SrTiZn6Ge3 (P-6)

This crystal was built from SrHfZn6Ge3 (P-6; itself made from Gd2Zn6Ge3 by substitution) by replacing Hf by Ti.

Method
VASP relaxed the cell in PBEsol, with PBE PAW potentials (Ti_sv, Zn, Ge_d, Sr_sv), a 500 eV cutoff, Gaussian smearing of 0.1 eV. A copy was also relaxed with the machine-learned potential PET-MAD-S 1.6.

Computing times, on virtual CPUs of a shared server
Method | k-points | One run
PBEsol (VASP) | 5×5×8 | 3.2 min on 2 CPUs
PET-MAD-S 1.6 | n/a | under 1 s on 1 CPU
One run is the wall time to compute the 11-atom cell from scratch, at fixed geometry with those k-points, plus any analysis of its bands, orbitals and charges, which differs between methods.

The density of states is a broadened average over interpolated bands, and can be 20% or more from the value at the Fermi level itself.

Properties
Property | PBEsol | PET-MAD-S 1.6
Formation energy (eV/atom) | −0.205 | −0.216
Volume per atom (Å³) | 17.17 | 17.40
Bulk modulus (GPa) | n/a | 78
Density of states within 0.4 eV of E_F (states/eV per atom) | 0.35 | n/a

It has no band gap in PBEsol. Local-orbital BLYP in the program SIESTA disagrees on the volume per atom, giving 18.66 Å³.

Stability
At 0 K, PET-MAD-S 1.6 finds no imaginary vibration in a supercell of 22 atoms.

Structure
The crystal is hexagonal (P-6). Its primitive cell in extended XYZ format, in Å:
11
Lattice="-3.7052 -6.4177 0 7.4105 0 0 0 0 3.9718" pbc="T T T"
Zn 0.726 -1.845 1.986
Zn 6.382 -1.054 0
Zn -2.47 -4.866 1.986
Zn 1.427 -0.363 0
Zn 3.306 -5 0
Zn 1.744 -6.123 1.986
Ge 5.612 -2.434 1.986
Ge 2.497 -3.643 1.986
Ge 3.007 -0.341 1.986
Sr 0 -4.278 0
Ti 3.705 -2.139 0